Cubic TiMoPtAl from first principles

TiMoPtAl was modelled from TiMoCuAl (F-43m; itself made from Ti2MoAl by substitution) by replacing Cu by Pt.

Method
VASP relaxed the cell in PBEsol, with PBE PAW potentials (Al, Ti_sv, Mo_sv, Pt), a 500 eV cutoff, Gaussian smearing of 0.1 eV. That geometry also served for rSCAN (GPAW). A copy was also relaxed with the machine-learned potential SevenNet-l3i5 and PBE (GPAW).

Computing times, on virtual CPUs of a shared server
Method | k-points | One run
PBEsol (VASP) | 10×10×10 | not given
PBE (GPAW) | 10×10×10 | 59 s on 2 CPUs
rSCAN (GPAW) | 10×10×10 | 3 min on 2 CPUs
SevenNet-l3i5 | n/a | under 1 s on 1 CPU
One run is the wall time to compute the 4-atom cell from scratch, at fixed geometry with those k-points, plus any analysis of its bands, orbitals and charges, which differs between methods.

A machine-learned potential finds that this structure, once disturbed, distorts and gains at least 237 meV per atom. The density of states is a broadened average over interpolated bands, and can be 20% or more from the value at the Fermi level itself. The Fermi velocity is from interpolated bands, which at times puts it 10 to 20% too low.

Structure
The crystal is cubic (F-43m). Its primitive cell in extended XYZ format, in Å:
4
Lattice="0 3.1169 3.1169 3.1169 0 3.1169 3.1169 3.1169 0" pbc="T T T"
Al 3.117 3.117 3.117
Ti 1.558 1.558 1.558
Pt 4.675 4.675 4.675
Mo 0 0 0

Stability
At 0 K, SevenNet-l3i5 finds almost no stiffness against one strain.

Properties
Formation energy (eV/atom): PBEsol gives −0.207, SevenNet-l3i5 gives −0.489, PBE gives −0.189
Volume per atom (Å³): PBEsol gives 15.14, SevenNet-l3i5 gives 15.25, PBE gives 15.68
Density of states at E_F (states/eV per atom): PBEsol gives 1.43, rSCAN gives 1.23, PBE gives 1.48
Mean Fermi velocity (10⁵ m/s): PBEsol gives 2.5, rSCAN gives 2.9, PBE gives 2.5

It has no band gap in PBEsol, and the states at the Fermi level are mainly Mo d, Ti d and Pt d.